Computed properties of LaPd2Ga2 (I4/mmm)

LaPd2Ga2 was derived from LaPd2Ge2 (I4/mmm) by replacing Ge by Ga.

How was it computed?
We optimised the atoms and lattice with plane-wave r2SCAN in our DFT code, keeping the symmetry. For comparison we relaxed it with PBEsol (our DFT code) and the machine-learned potential PET-OMAD-S.

Computing times, on virtual CPUs of a shared Intel Xeon (Granite Rapids) server
Method | k-points | One run
r2SCAN (our DFT code) | 10×10×10 | 2.2 min on 1 CPU
r2SCAN (GPAW) | 10×10×10 | not given
PBEsol (our DFT code) | 10×10×10 | 51 s on 1 CPU
r2SCAN+SOC (our DFT code) | 10×10×10 | 6.6 min on 2 CPUs
PET-OMAD-S | n/a | under 1 s on 1 CPU
One run is the wall time to compute the 5-atom cell from scratch, at fixed geometry with those k-points, plus any analysis of its bands, orbitals and charges, which differs between methods.

A machine-learned potential finds that this structure, once disturbed, distorts and gains at least 12 meV per atom. The density of states is a broadened average over interpolated bands, and can be 20% or more from the value at the Fermi level itself.

Where are the atoms?
data_LaPd2Ga2
_symmetry_space_group_name_H-M 'I4/mmm'
_symmetry_Int_Tables_number 139
_cell_length_a 4.418
_cell_length_b 4.418
_cell_length_c 10.095
_cell_angle_alpha 90
_cell_angle_beta 90
_cell_angle_gamma 90
loop_
_atom_site_label
_atom_site_fract_x
_atom_site_fract_y
_atom_site_fract_z
Ga1 0 0 0.3711
Pd1 0 0.5 0.25
La1 0 0 0

What does the calculation predict?
Property | r2SCAN | PBEsol | PET-OMAD-S
Formation energy (eV/atom) | −0.841 | −0.797 | −0.788
Volume per atom (Å³) | 19.71 | 19.16 | 19.00
Bulk modulus (GPa) | n/a | 104 | 93
Density of states at E_F (states/eV per atom) | 0.75 | 0.80 | n/a
Highest phonon at Γ (cm⁻¹) | n/a | 210 | 202

It has no band gap in r2SCAN.

What is known of its stability?
At 0 K, PBEsol finds no imaginary vibration at the zone centre.